Relaxed structures: W2RuNi

In W2RuNi, every Ni atom was replaced by Co, Cu, Ag or Pt. Each began in the structure of W2RuNi, and the atoms and the lattice relaxed within its symmetry.

W2RuNi (P4/mmm), relaxed in PBEsol (VASP):
{"group": "P4/mmm", "cell": {"a": 3.801, "c": 3.806}, "sites": [["Ni", "1a", 0, 0, 0], ["Ru", "1c", 0.5, 0.5, 0], ["W", "2e", 0, 0.5, 0.5]]}

W2RuNi (P4/mmm), relaxed in LDA (Quantum ESPRESSO):
{"group": "P4/mmm", "cell": {"a": 3.774, "c": 3.779}, "sites": [["Ni", "1a", 0, 0, 0], ["Ru", "1c", 0.5, 0.5, 0], ["W", "2e", 0, 0.5, 0.5]]}

W2RuNi (P4/mmm), relaxed in r2SCAN-L (VASP):
{"group": "P4/mmm", "cell": {"a": 3.833, "c": 3.844}, "sites": [["Ni", "1a", 0, 0, 0], ["Ru", "1c", 0.5, 0.5, 0], ["W", "2e", 0, 0.5, 0.5]]}

W2RuNi (P4/mmm), relaxed in SCAN (VASP):
{"group": "P4/mmm", "cell": {"a": 3.794, "c": 3.808}, "sites": [["Ni", "1a", 0, 0, 0], ["Ru", "1c", 0.5, 0.5, 0], ["W", "2e", 0, 0.5, 0.5]]}

W2RuNi (P4/mmm), relaxed in HSE06 (VASP):
{"group": "P4/mmm", "cell": {"a": 3.797, "c": 3.815}, "sites": [["Ni", "1a", 0, 0, 0], ["Ru", "1c", 0.5, 0.5, 0], ["W", "2e", 0, 0.5, 0.5]]}

W2RuNi (P4/mmm), relaxed in HSE03 (VASP):
{"group": "P4/mmm", "cell": {"a": 3.799, "c": 3.818}, "sites": [["Ni", "1a", 0, 0, 0], ["Ru", "1c", 0.5, 0.5, 0], ["W", "2e", 0, 0.5, 0.5]]}

W2RuCo (P4/mmm), relaxed in PBEsol (VASP):
{"group": "P4/mmm", "cell": {"a": 3.826, "c": 3.736}, "sites": [["Co", "1a", 0, 0, 0], ["Ru", "1c", 0.5, 0.5, 0], ["W", "2e", 0, 0.5, 0.5]]}

W2RuCo (P4/mmm), relaxed in r2SCAN-L (VASP):
{"group": "P4/mmm", "cell": {"a": 3.86, "c": 3.769}, "sites": [["Co", "1a", 0, 0, 0], ["Ru", "1c", 0.5, 0.5, 0], ["W", "2e", 0, 0.5, 0.5]]}

W2RuCo (P4/mmm), relaxed in SCAN (VASP):
{"group": "P4/mmm", "cell": {"a": 3.821, "c": 3.738}, "sites": [["Co", "1a", 0, 0, 0], ["Ru", "1c", 0.5, 0.5, 0], ["W", "2e", 0, 0.5, 0.5]]}

W2RuCo (P4/mmm), relaxed in LDA (SIESTA):
{"group": "P4/mmm", "cell": {"a": 3.802, "c": 3.715}, "sites": [["Co", "1a", 0, 0, 0], ["Ru", "1c", 0.5, 0.5, 0], ["W", "2e", 0, 0.5, 0.5]]}

W2RuCu (P4/mmm), relaxed in PBEsol (VASP):
{"group": "P4/mmm", "cell": {"a": 3.807, "c": 3.871}, "sites": [["Cu", "1a", 0, 0, 0], ["Ru", "1c", 0.5, 0.5, 0], ["W", "2e", 0, 0.5, 0.5]]}

W2RuCu (P4/mmm), relaxed in r2SCAN-L (VASP):
{"group": "P4/mmm", "cell": {"a": 3.84, "c": 3.915}, "sites": [["Cu", "1a", 0, 0, 0], ["Ru", "1c", 0.5, 0.5, 0], ["W", "2e", 0, 0.5, 0.5]]}

W2RuCu (P4/mmm), relaxed in SCAN (VASP):
{"group": "P4/mmm", "cell": {"a": 3.791, "c": 3.889}, "sites": [["Cu", "1a", 0, 0, 0], ["Ru", "1c", 0.5, 0.5, 0], ["W", "2e", 0, 0.5, 0.5]]}

W2RuCu (P4/mmm), relaxed in LDA (SIESTA):
{"group": "P4/mmm", "cell": {"a": 3.784, "c": 3.842}, "sites": [["Cu", "1a", 0, 0, 0], ["Ru", "1c", 0.5, 0.5, 0], ["W", "2e", 0, 0.5, 0.5]]}

W2RuAg (P4/mmm), relaxed in PBEsol (VASP):
{"group": "P4/mmm", "cell": {"a": 3.868, "c": 4.02}, "sites": [["Ag", "1a", 0, 0, 0], ["Ru", "1c", 0.5, 0.5, 0], ["W", "2e", 0, 0.5, 0.5]]}

W2RuAg (P4/mmm), relaxed in r2SCAN-L (VASP):
{"group": "P4/mmm", "cell": {"a": 3.904, "c": 4.075}, "sites": [["Ag", "1a", 0, 0, 0], ["Ru", "1c", 0.5, 0.5, 0], ["W", "2e", 0, 0.5, 0.5]]}

W2RuAg (P4/mmm), relaxed in SCAN (VASP):
{"group": "P4/mmm", "cell": {"a": 3.857, "c": 4.042}, "sites": [["Ag", "1a", 0, 0, 0], ["Ru", "1c", 0.5, 0.5, 0], ["W", "2e", 0, 0.5, 0.5]]}

W2RuAg (P4/mmm), relaxed in LDA (SIESTA):
{"group": "P4/mmm", "cell": {"a": 3.848, "c": 3.997}, "sites": [["Ag", "1a", 0, 0, 0], ["Ru", "1c", 0.5, 0.5, 0], ["W", "2e", 0, 0.5, 0.5]]}

W2RuPt (P4/mmm), relaxed in PBEsol (VASP):
{"group": "P4/mmm", "cell": {"a": 3.884, "c": 3.914}, "sites": [["Pt", "1a", 0, 0, 0], ["Ru", "1c", 0.5, 0.5, 0], ["W", "2e", 0, 0.5, 0.5]]}

W2RuPt (P4/mmm), relaxed in LDA (Quantum ESPRESSO):
{"group": "P4/mmm", "cell": {"a": 3.86, "c": 3.891}, "sites": [["Pt", "1a", 0, 0, 0], ["Ru", "1c", 0.5, 0.5, 0], ["W", "2e", 0, 0.5, 0.5]]}

W2RuPt (P4/mmm), relaxed in r2SCAN-L (VASP):
{"group": "P4/mmm", "cell": {"a": 3.92, "c": 3.955}, "sites": [["Pt", "1a", 0, 0, 0], ["Ru", "1c", 0.5, 0.5, 0], ["W", "2e", 0, 0.5, 0.5]]}

W2RuPt (P4/mmm), relaxed in SCAN (VASP):
{"group": "P4/mmm", "cell": {"a": 3.872, "c": 3.902}, "sites": [["Pt", "1a", 0, 0, 0], ["Ru", "1c", 0.5, 0.5, 0], ["W", "2e", 0, 0.5, 0.5]]}

W2RuPt (P4/mmm), relaxed in HSE06 (VASP):
{"group": "P4/mmm", "cell": {"a": 3.884, "c": 3.918}, "sites": [["Pt", "1a", 0, 0, 0], ["Ru", "1c", 0.5, 0.5, 0], ["W", "2e", 0, 0.5, 0.5]]}

W2RuPt (P4/mmm), relaxed in HSE03 (VASP):
{"group": "P4/mmm", "cell": {"a": 3.886, "c": 3.921}, "sites": [["Pt", "1a", 0, 0, 0], ["Ru", "1c", 0.5, 0.5, 0], ["W", "2e", 0, 0.5, 0.5]]}

W2RuPt (P4/mmm), held on the lattice of W2RuNi, relaxed in r2SCAN (VASP):
{"group": "P4/mmm", "cell": {"a": 3.818, "c": 3.828}, "sites": [["Pt", "1a", 0, 0, 0], ["Ru", "1c", 0.5, 0.5, 0], ["W", "2e", 0, 0.5, 0.5]]}

W2RuPt (P4/mmm), held on the lattice of W2RuNi, relaxed in PBEsol (VASP):
{"group": "P4/mmm", "cell": {"a": 3.801, "c": 3.806}, "sites": [["Pt", "1a", 0, 0, 0], ["Ru", "1c", 0.5, 0.5, 0], ["W", "2e", 0, 0.5, 0.5]]}

W2RuPt (P4/mmm), held on the lattice of W2RuNi, relaxed in r2SCAN-L (VASP):
{"group": "P4/mmm", "cell": {"a": 3.833, "c": 3.844}, "sites": [["Pt", "1a", 0, 0, 0], ["Ru", "1c", 0.5, 0.5, 0], ["W", "2e", 0, 0.5, 0.5]]}

W2RuPt (P4/mmm), held on the lattice of W2RuNi, relaxed in SCAN (VASP):
{"group": "P4/mmm", "cell": {"a": 3.794, "c": 3.808}, "sites": [["Pt", "1a", 0, 0, 0], ["Ru", "1c", 0.5, 0.5, 0], ["W", "2e", 0, 0.5, 0.5]]}

W2RuPt (P4/mmm), held on the lattice of W2RuNi, relaxed in LDA (SIESTA):
{"group": "P4/mmm", "cell": {"a": 3.777, "c": 3.78}, "sites": [["Pt", "1a", 0, 0, 0], ["Ru", "1c", 0.5, 0.5, 0], ["W", "2e", 0, 0.5, 0.5]]}
